Orthorhombic RhCoPtAl3 from first principles

This crystal was derived from RhCoNiAl3 (Immm; itself made from NiAl by substitution) by replacing Ni by Pt.

How was it computed?
The geometry is from PBEsol (GPAW, 650 eV cutoff) under symmetry constraints. Values from the machine-learned potential PET-OMat-S follow a separate relaxation.

Computing times, on virtual CPUs of a shared Intel Xeon server
Method | k-points | One run
PBEsol (GPAW) | 8×8×8 | 4.4 min on 8 CPUs
r2SCAN (VASP) | 8×8×8 | not given
PET-OMat-S | n/a | under 1 s on 1 CPU
One run is the wall time to compute the 12-atom cell from scratch, at fixed geometry with those k-points, plus any analysis of its bands, orbitals and charges, which differs between methods.

The properties listed below are for a state with no moment on Co. The density of states is a broadened average over interpolated bands, and can be 20% or more from the value at the Fermi level itself.

Where are the atoms?
data_RhCoPtAl3
_symmetry_space_group_name_H-M 'Immm'
_symmetry_Int_Tables_number 71
_cell_length_a 4.034
_cell_length_b 6.426
_cell_length_c 12.071
_cell_angle_alpha 90
_cell_angle_beta 90
_cell_angle_gamma 90
loop_
_atom_site_label
_atom_site_fract_x
_atom_site_fract_y
_atom_site_fract_z
Al1 0 0.2546 0.1591
Al2 0 0.2396 0.5
Co1 0 0.5 0
Co2 0 0 0
Pt1 0.5 0 0.163
Rh1 0 0 0.3313

What is known of its stability?
At 0 K, PET-OMat-S finds no imaginary vibration in a supercell of 48 atoms.

What does the calculation predict?
Formation energy (eV/atom): PBEsol gives −0.852, PET-OMat-S gives −0.862
Volume per atom (Å³): PBEsol gives 13.04, PET-OMat-S gives 13.35
Bulk modulus (GPa): PET-OMat-S gives 181
Density of states within 0.4 eV of E_F (states/eV per atom): PBEsol gives 0.37

It has no band gap in PBEsol, and the states at the Fermi level are mainly Co d and Rh d.